Computed properties of Cr2Co5Ni (I4/mmm)

This crystal was built from CrNi3 (Pm-3m) by replacing 83.3% of the Ni by Co in an ordered pattern.

The geometry is from PBEsol (our DFT code, 420 eV cutoff) under symmetry constraints. Values from the machine-learned potential PET-OMat-S and r2SCAN (our DFT code) follow a separate relaxation.

Computing times, on virtual CPUs of a shared AMD EPYC server
Method | k-points | One run
PBEsol (our DFT code) | 10×10×10 | 1.7 min on 1 CPU
r2SCAN (our DFT code) | 10×10×10 | 1.8 min on 1 CPU
PET-OMat-S | n/a | under 1 s on 1 CPU
PBEsol+DMFT (w2dynamics) | 12×12×12 | not given
One run is the wall time to compute the 8-atom cell from scratch, at fixed geometry with those k-points, plus any analysis of its bands, orbitals and charges, which differs between methods. DMFT's k-points and times are for primitive cells, which can have fewer atoms, and one run covers its bands and all the iterations of its loop.

The density of states is a broadened average over interpolated bands, and can be 20% or more from the value at the Fermi level itself. The spins were started parallel, and another order may lie lower.

The crystal is tetragonal (I4/mmm). Its primitive cell in fractional coordinates:
a, b, c = 4.889, 4.889, 4.889 Å; α, β, γ = 60.27°, 90.47°, 60.27°
Cr 0 0 0
Cr 0.5 0 0.5
Co 0 0.5 0
Co 0.5 0.5 0.5
Co 0.5 0 0
Co 0 0 0.5
Co 0 0.5 0.5
Ni 0.5 0.5 0

Property | Method and value
Formation energy (eV/atom) | PET-OMat-S gives 0.042
Spin moment per atom (μB) | r2SCAN gives 1.70
Volume per atom (Å³) | PET-OMat-S gives 10.80
Bulk modulus (GPa) | PET-OMat-S gives 144
Density of states within 0.4 eV of E_F (states/eV per atom) | r2SCAN gives 1.28

The force field MEAM disagrees on the bulk modulus, giving 212 GPa. RPA@PBEsol in the program VASP has no result, as its orbitals don't settle in one state in all of its runs. Dynamical mean-field theory (PBEsol+DMFT in w2dynamics; U = 7.3 eV and J = 0.88 eV on Co d; U = 4.5 eV and J = 0.7 eV on Cr d; U = 8.5 eV and J = 0.93 eV on Ni d) describes the paramagnet at 600 K. Such results depend on U and J. The paramagnet is a Fermi liquid. It has a mass enhancement of 1.7 and unscreened d moments of up to 0.8 μB.

At 0 K, r2SCAN finds it unstable against strain.